Relaxed structures: Ti2VTa2C5

The amount of Pb in Ti2VTa2C5 was varied, by putting it in place of one Ta atom in cells of 30 and 20 atoms. In each cell the atoms and the lattice relaxed.

Ti2VTa2C5 (R-3m), relaxed in PBEsol:
{"group": "R-3m", "cell": {"a": 3.063, "c": 37.293}, "sites": [["C", "3a", 0, 0, 0], ["C", "6c", 0, 0, 0.1975], ["C", "6c", 0, 0, 0.4029], ["Ta", "6c", 0, 0, 0.2984], ["Ti", "6c", 0, 0, 0.1034], ["V", "3b", 0, 0, 0.5]]}

Pb substituting for Ta in Ti2VTa2C5 (R-3m), 16.7% Pb, relaxed in PBEsol:
30
Lattice="4.6339 -2.6751 -0.0001 0 -5.3502 -0.0001 0 1.7831 -12.5488" pbc="T T T"
C 3.089 -3.608 -12.465
C 0.035 -3.547 -12.465
C 1.509 -0.872 -12.465
Ta 3.089 -5.364 -11.154
Ta 1.556 -2.669 -11.152
Ta 4.623 -2.669 -11.152
C 1.544 -4.459 -9.898
C 0.001 -1.784 -9.898
C 3.089 -1.783 -9.883
Ti 0.002 -3.565 -8.639
Ti 3.089 -3.57 -8.638
Ti 1.542 -0.89 -8.639
C 3.089 -5.352 -7.431
C 1.548 -2.674 -7.43
C 4.631 -2.674 -7.43
V 1.542 -4.46 -6.301
V 0.002 -1.785 -6.301
V 3.089 -1.779 -6.304
C 0.001 -3.566 -5.149
C 3.089 -3.568 -5.136
C 1.544 -0.891 -5.149
Ti 3.089 -5.35 -3.97
Ti 1.546 -2.675 -3.971
Ti 4.632 -2.675 -3.971
C 1.439 -4.519 -2.673
C 0.105 -1.844 -2.672
C 3.089 -1.663 -2.673
Pb 3.089 -3.567 -1.452
Ta 0 -3.567 -1.298
Ta 1.544 -0.892 -1.298

Pb substituting for Ta in Ti2VTa2C5 (R-3m), 16.7% Pb, relaxed in r2SCAN:
30
Lattice="4.6664 -2.6938 0 0 -5.3875 -0.0001 0 1.7957 -12.6296" pbc="T T T"
C 0.039 -3.569 -12.546
C 3.111 -3.637 -12.546
C 1.516 -0.876 -12.546
Ta 3.111 -5.401 -11.229
Ta 1.567 -2.688 -11.228
Ta 4.655 -2.688 -11.228
C 1.555 -4.49 -9.978
C 0 -1.796 -9.978
C 3.111 -1.795 -9.965
Ti 0.002 -3.59 -8.695
Ti 3.111 -3.595 -8.694
Ti 1.553 -0.896 -8.695
C 3.111 -5.389 -7.483
C 1.559 -2.693 -7.483
C 4.663 -2.693 -7.483
V 1.554 -4.491 -6.341
V 0.002 -1.797 -6.341
V 3.111 -1.793 -6.345
C 0.001 -3.591 -5.176
C 3.111 -3.593 -5.159
C 1.555 -0.897 -5.176
Ti 3.111 -5.391 -3.995
Ti 1.554 -2.692 -3.996
Ti 0.001 0.002 -3.996
C 1.448 -4.552 -2.671
C 0.108 -1.858 -2.671
C 3.111 -1.673 -2.672
Pb 3.111 -3.592 -1.457
Ta 0 -3.592 -1.308
Ta 1.555 -0.898 -1.308

Pb substituting for Ta in Ti2VTa2C5 (R-3m), 25% Pb, relaxed in PBEsol:
20
Lattice="1.543 -2.6725 0 3.0859 0 0 -1.543 -0.8908 25.7823" pbc="T T T"
C 1.543 -2.673 0.56
Ta 3.086 -1.782 1.728
C 1.543 -0.891 3.061
Ti 1.543 -2.673 4.284
C 3.086 -1.782 5.516
V 1.543 -0.891 6.658
C 1.543 -2.673 7.798
Ti 3.086 -1.782 9.012
C 1.543 -0.891 10.265
Ta 1.543 -2.673 11.545
C 3.086 -1.782 12.843
Ta 1.543 -0.891 14.14
C 1.543 -2.673 15.426
Ti 0 -1.782 16.676
C 1.543 -0.891 17.893
V 1.543 -2.673 19.041
C 0 -1.782 20.172
Ti 1.543 -0.891 21.432
C 1.543 -2.673 22.554
Pb 0 -1.782 24.327

Pb substituting for Ta in Ti2VTa2C5 (R-3m), 25% Pb, relaxed in r2SCAN:
20
Lattice="1.5529 -2.6897 0 3.1058 0 0 -1.5529 -0.8966 26.0703" pbc="T T T"
C 1.553 -2.69 0.63
Ta 3.106 -1.793 1.746
C 1.553 -0.897 3.124
Ti 1.553 -2.69 4.344
C 3.106 -1.793 5.598
V 1.553 -0.897 6.758
C 1.553 -2.69 7.906
Ti 3.106 -1.793 9.128
C 1.553 -0.897 10.403
Ta 1.553 -2.69 11.679
C 3.106 -1.793 12.983
Ta 1.553 -0.897 14.288
C 1.553 -2.69 15.572
Ti 0 -1.793 16.837
C 1.553 -0.897 18.066
V 1.553 -2.69 19.231
C 0 -1.793 20.362
Ti 1.553 -0.897 21.671
C 1.553 -2.69 22.771
Pb 0 -1.793 24.57
